Computed properties of La2C2N4IBr (Pm)

La2C2N4IBr was modelled from LaCN2Cl (P21/m) by replacing Cl by Br, then replacing 50% of the Br by I in an ordered pattern.

Structure relaxed by r2SCAN in our DFT code. Also run on that structure: the hybrid HSE06 (VASP).

Computing times, on virtual CPUs of a shared AMD EPYC server
Method | k-points | One run
r2SCAN (our DFT code) | 5×7×4 | 74 s on 1 CPU
r2SCAN (our DFT code, second run) | 5×7×4 | 1.8 min on 1 CPU
HISS (our DFT code) | 3×4×2 | 71 s on 1 CPU
HSE06 (VASP) | 3×4×2 | not given
HSE06+BSE (VASP) | 5×7×4 | not given
One run is the wall time to compute the 10-atom cell from scratch, at fixed geometry with those k-points, plus any analysis of its bands, orbitals and charges, which differs between methods. The time of a method with +BSE in its name includes its semilocal bands and screening, but not the run whose gap it borrows.

Spin-orbit coupling is left out of the properties listed below, though the crystal holds I. The formation energy's elemental references include the Br2 molecule, diamond-cubic C and the I2 molecule.

The crystal is monoclinic (Pm). Its primitive cell in JSON:
{"lattice_angstrom": [[5.4403, 0.0, 0.0498], [0.0, 4.14, 0.0], [-1.368, 0.0, 7.9538]], "species": ["C", "C", "N", "N", "N", "N", "I", "Br", "La", "La"], "fractional": [[0.3492, 0.75, 0.866], [0.6495, 0.25, 0.1312], [0.128, 0.75, 0.8877], [0.8714, 0.25, 0.112], [0.5676, 0.75, 0.8505], [0.431, 0.25, 0.147], [0.7384, 0.75, 0.4502], [0.2616, 0.25, 0.5563], [0.1778, 0.75, 0.2146], [0.8255, 0.25, 0.7847]]}

At 0 K, r2SCAN finds no imaginary vibration at the zone centre. Its r2SCAN energy of mixing from LaCN2Br and LaCN2I in the P21/m structure is +6 meV/atom.

Property | Method and value
Band gap (eV) | r2SCAN gives 3.06, HSE06 gives 3.88
Formation energy (eV/atom) | r2SCAN gives −1.281
Volume per atom (Å³) | r2SCAN gives 17.94
Mean static permittivity | r2SCAN gives 15.3

In r2SCAN the gap is direct; the valence edge is mainly I p and Br p; the conduction edge is mainly La d and La f. MN12-L in the program VASP has no result, as it failed a test of convergence.